Relaxed structures: CoGa4Al

In CoGa4Al, one Al atom in 4 was replaced by Zn, Sn or Pb. All runs used one cell of 24 atoms, in which the atoms and the lattice relaxed.

CoGa4Al (I4/mcm), relaxed in HISS:
{"group": "I4/mcm", "cell": {"a": 6.296, "c": 9.149}, "sites": [["Al", "4c", 0, 0, 0], ["Co", "4a", 0, 0, 0.25], ["Ga", "16l", 0.1576, 0.3424, 0.1444]]}

CoGa4Al (I4/mcm), relaxed in HSE06:
{"group": "I4/mcm", "cell": {"a": 6.309, "c": 9.301}, "sites": [["Al", "4c", 0, 0, 0], ["Co", "4a", 0, 0, 0.25], ["Ga", "16l", 0.1571, 0.3429, 0.1437]]}

Zn substituting for Al in CoGa4Al (I4/mcm), 1 in 4, relaxed in r2SCAN:
{"group": "P4/m", "cell": {"a": 6.212, "c": 9.481}, "sites": [["Al", "1b", 0, 0, 0.5], ["Al", "1c", 0.5, 0.5, 0], ["Al", "1d", 0.5, 0.5, 0.5], ["Co", "2g", 0, 0, 0.2547], ["Co", "2h", 0.5, 0.5, 0.2496], ["Ga", "8l", 0.1527, 0.3416, 0.1446], ["Ga", "8l", 0.1555, 0.6544, 0.3567], ["Zn", "1a", 0, 0, 0]]}

Zn substituting for Al in CoGa4Al (I4/mcm), 1 in 4, relaxed in PBEsol:
{"group": "P4/m", "cell": {"a": 6.154, "c": 9.565}, "sites": [["Al", "1b", 0, 0, 0.5], ["Al", "1c", 0.5, 0.5, 0], ["Al", "1d", 0.5, 0.5, 0.5], ["Co", "2g", 0, 0, 0.2546], ["Co", "2h", 0.5, 0.5, 0.2495], ["Ga", "8l", 0.1525, 0.3412, 0.143], ["Ga", "8l", 0.1552, 0.6538, 0.3571], ["Zn", "1a", 0, 0, 0]]}

Zn substituting for Al in CoGa4Al (I4/mcm), 1 in 4, relaxed in HISS:
{"group": "P4/m", "cell": {"a": 6.2, "c": 9.369}, "sites": [["Al", "1b", 0, 0, 0.5], ["Al", "1c", 0.5, 0.5, 0], ["Al", "1d", 0.5, 0.5, 0.5], ["Co", "2g", 0, 0, 0.2562], ["Co", "2h", 0.5, 0.5, 0.2496], ["Ga", "8l", 0.1547, 0.3397, 0.1455], ["Ga", "8l", 0.1577, 0.6567, 0.3572], ["Zn", "1a", 0, 0, 0]]}

Zn substituting for Al in CoGa4Al (I4/mcm), 1 in 4, relaxed in HSE06:
{"group": "P4/m", "cell": {"a": 6.233, "c": 9.473}, "sites": [["Al", "1b", 0, 0, 0.5], ["Al", "1c", 0.5, 0.5, 0], ["Al", "1d", 0.5, 0.5, 0.5], ["Co", "2g", 0, 0, 0.2561], ["Co", "2h", 0.5, 0.5, 0.2497], ["Ga", "8l", 0.1545, 0.3402, 0.145], ["Ga", "8l", 0.1574, 0.6563, 0.3573], ["Zn", "1a", 0, 0, 0]]}

Sn substituting for Al in CoGa4Al (I4/mcm), 1 in 4, relaxed in r2SCAN:
{"group": "P4/m", "cell": {"a": 6.32, "c": 9.497}, "sites": [["Al", "1b", 0, 0, 0.5], ["Al", "1c", 0.5, 0.5, 0], ["Al", "1d", 0.5, 0.5, 0.5], ["Co", "2g", 0, 0, 0.2571], ["Co", "2h", 0.5, 0.5, 0.2516], ["Ga", "8l", 0.1564, 0.3617, 0.1524], ["Ga", "8l", 0.1566, 0.6599, 0.3591], ["Sn", "1a", 0, 0, 0]]}

Sn substituting for Al in CoGa4Al (I4/mcm), 1 in 4, relaxed in PBEsol:
{"group": "P4/m", "cell": {"a": 6.264, "c": 9.567}, "sites": [["Al", "1b", 0, 0, 0.5], ["Al", "1c", 0.5, 0.5, 0], ["Al", "1d", 0.5, 0.5, 0.5], ["Co", "2g", 0, 0, 0.2567], ["Co", "2h", 0.5, 0.5, 0.2518], ["Ga", "8l", 0.1555, 0.6584, 0.3597], ["Ga", "8l", 0.157, 0.3607, 0.151], ["Sn", "1a", 0, 0, 0]]}

Sn substituting for Al in CoGa4Al (I4/mcm), 1 in 4, relaxed in HISS:
{"group": "P4/m", "cell": {"a": 6.31, "c": 9.359}, "sites": [["Al", "1b", 0, 0, 0.5], ["Al", "1c", 0.5, 0.5, 0], ["Al", "1d", 0.5, 0.5, 0.5], ["Co", "2g", 0, 0, 0.2572], ["Co", "2h", 0.5, 0.5, 0.2513], ["Ga", "8l", 0.157, 0.3604, 0.1514], ["Ga", "8l", 0.1592, 0.6621, 0.3579], ["Sn", "1a", 0, 0, 0]]}

Sn substituting for Al in CoGa4Al (I4/mcm), 1 in 4, relaxed in HSE06:
{"group": "P4/m", "cell": {"a": 6.35, "c": 9.447}, "sites": [["Al", "1b", 0, 0, 0.5], ["Al", "1c", 0.5, 0.5, 0], ["Al", "1d", 0.5, 0.5, 0.5], ["Co", "2g", 0, 0, 0.2573], ["Co", "2h", 0.5, 0.5, 0.2512], ["Ga", "8l", 0.157, 0.361, 0.1512], ["Ga", "8l", 0.1586, 0.6618, 0.3584], ["Sn", "1a", 0, 0, 0]]}

Pb substituting for Al in CoGa4Al (I4/mcm), 1 in 4, relaxed in r2SCAN:
{"group": "P4/m", "cell": {"a": 6.332, "c": 9.596}, "sites": [["Al", "1b", 0, 0, 0.5], ["Al", "1c", 0.5, 0.5, 0], ["Al", "1d", 0.5, 0.5, 0.5], ["Co", "2g", 0, 0, 0.2613], ["Co", "2h", 0.5, 0.5, 0.253], ["Ga", "8l", 0.1567, 0.661, 0.3606], ["Ga", "8l", 0.1577, 0.3667, 0.1566], ["Pb", "1a", 0, 0, 0]]}

Pb substituting for Al in CoGa4Al (I4/mcm), 1 in 4, relaxed in PBEsol:
{"group": "P4/m", "cell": {"a": 6.282, "c": 9.645}, "sites": [["Al", "1b", 0, 0, 0.5], ["Al", "1c", 0.5, 0.5, 0], ["Al", "1d", 0.5, 0.5, 0.5], ["Co", "2g", 0, 0, 0.261], ["Co", "2h", 0.5, 0.5, 0.2531], ["Ga", "8l", 0.1558, 0.6596, 0.3611], ["Ga", "8l", 0.158, 0.3654, 0.1553], ["Pb", "1a", 0, 0, 0]]}

Pb substituting for Al in CoGa4Al (I4/mcm), 1 in 4, relaxed in HISS:
{"group": "P4/m", "cell": {"a": 6.318, "c": 9.468}, "sites": [["Al", "1b", 0, 0, 0.5], ["Al", "1c", 0.5, 0.5, 0], ["Al", "1d", 0.5, 0.5, 0.5], ["Co", "2g", 0, 0, 0.2614], ["Co", "2h", 0.5, 0.5, 0.2523], ["Ga", "8l", 0.1576, 0.3656, 0.1559], ["Ga", "8l", 0.1597, 0.6637, 0.3598], ["Pb", "1a", 0, 0, 0]]}

Pb substituting for Al in CoGa4Al (I4/mcm), 1 in 4, relaxed in HSE06:
{"group": "P4/m", "cell": {"a": 6.355, "c": 9.56}, "sites": [["Al", "1b", 0, 0, 0.5], ["Al", "1c", 0.5, 0.5, 0], ["Al", "1d", 0.5, 0.5, 0.5], ["Co", "2g", 0, 0, 0.2614], ["Co", "2h", 0.5, 0.5, 0.2522], ["Ga", "8l", 0.1579, 0.3659, 0.1555], ["Ga", "8l", 0.1589, 0.6631, 0.3602], ["Pb", "1a", 0, 0, 0]]}
